Relaxed structures: Ti4CN3

One point defect at a time was put into Ti4CN3: N vacancy (site 1 of 2); N vacancy (site 2 of 2); Ti vacancy (next to 1 C and 5 N). The perfect cell has 32 atoms. Its lattice was held, and the atoms relaxed.

A neutral N vacancy (site 1 of 2) in Ti4CN3 (Cmmm), 32-atom cell, relaxed in r2SCAN (VASP):
{"group": "C2/m", "cell": {"a": 10.445, "b": 12.039, "c": 6.033, "beta": 125.28}, "sites": [["C", "8j", 0.249, 0.3759, 0.9975], ["N", "2a", 0, 0, 0], ["N", "2b", 0, 0.5, 0], ["N", "2c", 0, 0, 0.5], ["N", "4g", 0, 0.2501, 0], ["N", "4h", 0, 0.2512, 0.5], ["N", "8j", 0.2496, 0.3759, 0.4996], ["Ti", "4i", 0.2369, 0, 0.2383], ["Ti", "4i", 0.2444, 0.5, 0.2397], ["Ti", "8j", 0.0003, 0.3701, 0.76], ["Ti", "8j", 0.002, 0.1266, 0.7492], ["Ti", "8j", 0.2452, 0.2502, 0.7478]]}

A neutral N vacancy (site 1 of 2) in Ti4CN3 (Cmmm), 32-atom cell, relaxed in PBEsol (VASP):
{"group": "C2/m", "cell": {"a": 10.361, "b": 11.946, "c": 5.984, "beta": 125.28}, "sites": [["C", "8j", 0.249, 0.124, 0.0004], ["N", "2b", 0, 0.5, 0], ["N", "2c", 0, 0, 0.5], ["N", "2d", 0, 0.5, 0.5], ["N", "4g", 0, 0.2486, 0], ["N", "4h", 0, 0.2498, 0.5], ["N", "8j", 0.2494, 0.124, 0.4992], ["Ti", "4i", 0.2363, 0.5, 0.7347], ["Ti", "4i", 0.245, 0, 0.7486], ["Ti", "8j", 0, 0.1303, 0.2605], ["Ti", "8j", 0.0014, 0.3731, 0.7541], ["Ti", "8j", 0.2455, 0.2496, 0.2439]]}

A neutral N vacancy (site 2 of 2) in Ti4CN3 (Cmmm), 32-atom cell, relaxed in r2SCAN (VASP):
{"group": "Immm", "cell": {"a": 6.033, "b": 8.526, "c": 12.039}, "sites": [["C", "2a", 0, 0, 0], ["C", "2c", 0, 0, 0.5], ["C", "4i", 0, 0, 0.2504], ["N", "2b", 0, 0.5, 0.5], ["N", "4j", 0, 0.5, 0.2488], ["N", "16o", 0.2492, 0.2505, 0.1244], ["Ti", "4g", 0, 0.2388, 0], ["Ti", "4h", 0, 0.2406, 0.5], ["Ti", "8l", 0, 0.2527, 0.25], ["Ti", "8m", 0.2414, 0, 0.3708], ["Ti", "8m", 0.2496, 0.5, 0.3751]]}

A neutral N vacancy (site 2 of 2) in Ti4CN3 (Cmmm), 32-atom cell, relaxed in PBEsol (VASP):
{"group": "Immm", "cell": {"a": 5.984, "b": 8.458, "c": 11.946}, "sites": [["C", "2a", 0, 0, 0], ["C", "2c", 0, 0, 0.5], ["C", "4i", 0, 0, 0.2494], ["N", "2d", 0, 0.5, 0], ["N", "4j", 0, 0.5, 0.2511], ["N", "16o", 0.2491, 0.2507, 0.3757], ["Ti", "4g", 0, 0.2418, 0], ["Ti", "4h", 0, 0.2388, 0.5], ["Ti", "8l", 0, 0.2531, 0.2503], ["Ti", "8m", 0.2417, 0, 0.1294], ["Ti", "8m", 0.2488, 0.5, 0.125]]}
